Relaxed structures: Ga8Te3Se3S2

One point defect at a time was put into Ga8Te3Se3S2: Ga vacancy (site 2 of 8); Se vacancy (site 2 of 3); Te vacancy (site 1 of 3). The perfect cell has 48 atoms. Its lattice was held, and the atoms relaxed.

Ga8Te3Se3S2 (P3m1), relaxed in PBE+D3(BJ) (GPAW):
{"group": "P3m1", "cell": {"a": 3.856, "c": 32.092}, "sites": [["Ga", "1a", 0, 0, 0.0921], ["Ga", "1a", 0, 0, 0.1686], ["Ga", "1a", 0, 0, 0.5801], ["Ga", "1a", 0, 0, 0.656], ["Ga", "1b", "1/3", "2/3", 0.3303], ["Ga", "1b", "1/3", "2/3", 0.4071], ["Ga", "1b", "1/3", "2/3", 0.8465], ["Ga", "1b", "1/3", "2/3", 0.9227], ["S", "1a", 0, 0, 0.3002], ["S", "1a", 0, 0, 0.4375], ["Se", "1a", 0, 0, 0.9585], ["Se", "1b", "1/3", "2/3", 0.0564], ["Se", "1b", "1/3", "2/3", 0.2044], ["Te", "1a", 0, 0, 0.8033], ["Te", "1b", "1/3", "2/3", 0.537], ["Te", "1b", "1/3", "2/3", 0.6993]]}

A neutral Ga vacancy (site 2 of 8) in Ga8Te3Se3S2 (P3m1), 48-atom cell, spin-polarized, relaxed in PBE+D3(BJ) (GPAW):
47
Lattice="0 6.6784 0 -5.7837 -3.3392 0 0 0 32.0921" pbc="T T T"
Se -3.864 -0.092 1.508
Se -5.782 3.229 1.527
Se -1.916 3.247 1.508
Ga -5.782 1.006 2.7
Ga -1.932 1.019 2.657
Ga -3.848 4.358 2.657
Ga -1.94 1.011 5.106
Ga -3.84 4.351 5.106
Ga -5.782 0.996 5.163
Te -3.834 -0.12 6.535
Te -1.947 3.219 6.535
Te -5.782 3.259 6.497
Te -5.782 1.049 9.555
Te -1.639 0.669 10.183
Te -4.141 4.008 10.183
Ga -3.979 -0.145 10.986
Ga -1.801 3.194 10.986
Ga -5.782 -3.12 12.588
Ga -3.86 0.117 13.388
Ga -1.92 3.456 13.388
Te -5.782 1.512 14.46
Te -4.009 -2.196 14.586
Te -1.771 1.143 14.586
S -5.782 -3.209 17.906
S -3.857 0.134 17.874
S -1.923 3.473 17.874
Ga -3.848 -2.09 18.862
Ga -5.782 1.239 18.868
Ga -1.932 1.249 18.862
Ga -3.849 -2.096 21.336
Ga -5.782 1.235 21.339
Ga -1.931 1.243 21.336
S -5.782 -3.211 22.303
S -3.853 0.126 22.319
S -1.927 3.465 22.319
Se -5.782 1.111 25.539
Se -1.926 1.11 25.539
Se -3.854 4.45 25.539
Ga -3.854 -0.003 26.691
Ga -5.782 3.337 26.691
Ga -1.927 3.336 26.691
Ga -3.854 -0.011 29.154
Ga -5.782 3.328 29.154
Ga -1.926 3.328 29.154
Se -5.782 1.102 30.306
Se -1.926 1.102 30.307
Se -3.854 4.441 30.307

A neutral Se vacancy (site 2 of 3) in Ga8Te3Se3S2 (P3m1), 48-atom cell, relaxed in PBE+D3(BJ) (GPAW):
{"group": "P31m", "cell": {"a": 6.678, "c": 32.092}, "sites": [["Ga", "1a", 0, 0, 0.0761], ["Ga", "1a", 0, 0, 0.1525], ["Ga", "1a", 0, 0, 0.5948], ["Ga", "1a", 0, 0, 0.6715], ["Ga", "2b", "1/3", "2/3", 0.0765], ["Ga", "2b", "1/3", "2/3", 0.1528], ["Ga", "2b", "1/3", "2/3", 0.5956], ["Ga", "2b", "1/3", "2/3", 0.6727], ["Ga", "3c", 0, 0.2889, 0.8272], ["Ga", "3c", 0, 0.3186, 0.9047], ["Ga", "3c", 0, 0.3333, 0.3448], ["Ga", "3c", 0, 0.3334, 0.4208], ["S", "3c", 0, 0.3309, 0.7024], ["S", "3c", 0, 0.3343, 0.5649], ["Se", "1a", 0, 0, 0.9457], ["Se", "2b", "1/3", "2/3", 0.7964], ["Se", "2b", "1/3", "2/3", 0.9378], ["Se", "3c", 0, 0.3343, 0.0405], ["Te", "1a", 0, 0, 0.3015], ["Te", "1a", 0, 0, 0.464], ["Te", "2b", "1/3", "2/3", 0.3015], ["Te", "2b", "1/3", "2/3", 0.464], ["Te", "3c", 0, 0.3329, 0.196]]}

A neutral Te vacancy (site 1 of 3) in Ga8Te3Se3S2 (P3m1), 48-atom cell, relaxed in PBE+D3(BJ) (GPAW):
{"group": "P31m", "cell": {"a": 6.678, "c": 32.092}, "sites": [["Ga", "1a", 0, 0, 0.0801], ["Ga", "1a", 0, 0, 0.1562], ["Ga", "1a", 0, 0, 0.5918], ["Ga", "1a", 0, 0, 0.6688], ["Ga", "2b", "1/3", "2/3", 0.0813], ["Ga", "2b", "1/3", "2/3", 0.1577], ["Ga", "2b", "1/3", "2/3", 0.592], ["Ga", "2b", "1/3", "2/3", 0.6689], ["Ga", "3c", 0, 0.2555, 0.3378], ["Ga", "3c", 0, 0.3013, 0.4146], ["Ga", "3c", 0, 0.3333, 0.8326], ["Ga", "3c", 0, 0.3333, 0.9092], ["S", "3c", 0, 0.3329, 0.6991], ["S", "3c", 0, 0.3346, 0.5615], ["Se", "1a", 0, 0, 0.7967], ["Se", "1a", 0, 0, 0.945], ["Se", "2b", "1/3", "2/3", 0.7968], ["Se", "2b", "1/3", "2/3", 0.945], ["Se", "3c", 0, 0.335, 0.045], ["Te", "1a", 0, 0, 0.468], ["Te", "2b", "1/3", "2/3", 0.3022], ["Te", "2b", "1/3", "2/3", 0.452], ["Te", "3c", 0, 0.3302, 0.2005]]}
